Relaxed structures: CuBr

Films of CuBr with (110) faces were cut to different thicknesses. Each has the bulk's composition, and bare surfaces. The in-plane lattice was held at the bulk's, and all atoms relaxed.

The (110) surface of CuBr (F-43m), 3.9 Å film, relaxed in PBEsol (GPAW):
4
Lattice="3.9679 0 0 0 5.6115 0 0 0 14.9732" pbc="T T F"
Br 1.984 2.594 6.323
Cu 0 1.614 7.181
Cu 1.984 4.42 7.792
Br 0 5.4 8.65

The (110) surface of CuBr (F-43m), 11.8 Å film, relaxed in PBEsol (GPAW) (doubtful: the cells may differ in a second way, such as a distortion that only some of them made, so their differences needn't come from the stated change):
12
Lattice="3.9679 0 0 0 5.6115 0 0 0 22.866" pbc="T T F"
Br 1.984 2.716 6.275
Cu 0 2.077 7.496
Cu 1.984 3.642 8.441
Br 0 5.4 8.412
Cu 0 1.589 9.983
Br 1.984 2.814 10.666
Br 0 0.008 12.2
Cu 1.984 4.395 12.883
Cu 0 0.836 14.425
Br 1.984 2.594 14.454
Cu 1.984 4.882 15.37
Br 0 5.522 16.591
